Relaxed structures: ZrGa2

In ZrGa2, every Ga atom was replaced by Al or P. Each began in the structure of ZrGa2, and the atoms and the lattice relaxed within its symmetry.

ZrGa2 (P6/mmm), relaxed in PBEsol (our DFT code):
{"group": "P6/mmm", "cell": {"a": 4.082, "c": 3.592}, "sites": [["Ga", "2d", "1/3", "2/3", 0.5], ["Zr", "1a", 0, 0, 0]]}

ZrGa2 (P6/mmm), relaxed in rMS-RPBEl (VASP):
{"group": "P6/mmm", "cell": {"a": 4.112, "c": 3.62}, "sites": [["Ga", "2d", "1/3", "2/3", 0.5], ["Zr", "1a", 0, 0, 0]]}

ZrGa2 (P6/mmm), relaxed in HISS (our DFT code):
{"group": "P6/mmm", "cell": {"a": 4.073, "c": 3.659}, "sites": [["Ga", "2d", "1/3", "2/3", 0.5], ["Zr", "1a", 0, 0, 0]]}

ZrAl2 (P6/mmm), unstable to distortion according to a learned potential, relaxed in PBEsol (our DFT code):
{"group": "P6/mmm", "cell": {"a": 4.395, "c": 3.169}, "sites": [["Al", "2d", "1/3", "2/3", 0.5], ["Zr", "1a", 0, 0, 0]]}

ZrAl2 (P6/mmm), unstable to distortion according to a learned potential, relaxed in rMS-RPBEl (VASP):
{"group": "P6/mmm", "cell": {"a": 4.436, "c": 3.201}, "sites": [["Al", "2d", "1/3", "2/3", 0.5], ["Zr", "1a", 0, 0, 0]]}

ZrAl2 (P6/mmm), unstable to distortion according to a learned potential, relaxed in HISS (our DFT code):
{"group": "P6/mmm", "cell": {"a": 4.388, "c": 3.196}, "sites": [["Al", "2d", "1/3", "2/3", 0.5], ["Zr", "1a", 0, 0, 0]]}

ZrP2 (P6/mmm), unstable to distortion according to a learned potential, relaxed in LDA (VASP):
{"group": "P6/mmm", "cell": {"a": 4.043, "c": 3.334}, "sites": [["P", "2d", "1/3", "2/3", 0.5], ["Zr", "1a", 0, 0, 0]]}

ZrP2 (P6/mmm), unstable to distortion according to a learned potential, relaxed in rMS-RPBEl (VASP):
{"group": "P6/mmm", "cell": {"a": 4.099, "c": 3.379}, "sites": [["P", "2d", "1/3", "2/3", 0.5], ["Zr", "1a", 0, 0, 0]]}

ZrP2 (P6/mmm), unstable to distortion according to a learned potential, relaxed in HSE06 (our DFT code):
{"group": "P6/mmm", "cell": {"a": 4.075, "c": 3.372}, "sites": [["P", "2d", "1/3", "2/3", 0.5], ["Zr", "1a", 0, 0, 0]]}

ZrP2 (P6/mmm), unstable to distortion according to a learned potential, relaxed in HISS (our DFT code):
{"group": "P6/mmm", "cell": {"a": 4.053, "c": 3.375}, "sites": [["P", "2d", "1/3", "2/3", 0.5], ["Zr", "1a", 0, 0, 0]]}

ZrP2 (P6/mmm), held on the lattice of ZrGa2, relaxed in PBEsol (our DFT code):
{"group": "P6/mmm", "cell": {"a": 4.082, "c": 3.592}, "sites": [["P", "2d", "1/3", "2/3", 0.5], ["Zr", "1a", 0, 0, 0]]}

ZrP2 (P6/mmm), held on the lattice of ZrGa2, relaxed in LDA (VASP):
{"group": "P6/mmm", "cell": {"a": 4.041, "c": 3.575}, "sites": [["P", "2d", "1/3", "2/3", 0.5], ["Zr", "1a", 0, 0, 0]]}

ZrP2 (P6/mmm), held on the lattice of ZrGa2, relaxed in rMS-RPBEl (VASP):
{"group": "P6/mmm", "cell": {"a": 4.112, "c": 3.62}, "sites": [["P", "2d", "1/3", "2/3", 0.5], ["Zr", "1a", 0, 0, 0]]}

ZrP2 (P6/mmm), held on the lattice of ZrGa2, relaxed in r2SCAN (VASP):
{"group": "P6/mmm", "cell": {"a": 4.089, "c": 3.658}, "sites": [["P", "2d", "1/3", "2/3", 0.5], ["Zr", "1a", 0, 0, 0]]}

ZrP2 (P6/mmm), held on the lattice of ZrGa2, relaxed in HSE06 (our DFT code):
{"group": "P6/mmm", "cell": {"a": 4.1, "c": 3.652}, "sites": [["P", "2d", "1/3", "2/3", 0.5], ["Zr", "1a", 0, 0, 0]]}

ZrP2 (P6/mmm), held on the lattice of ZrGa2, relaxed in HISS (our DFT code):
{"group": "P6/mmm", "cell": {"a": 4.072, "c": 3.659}, "sites": [["P", "2d", "1/3", "2/3", 0.5], ["Zr", "1a", 0, 0, 0]]}
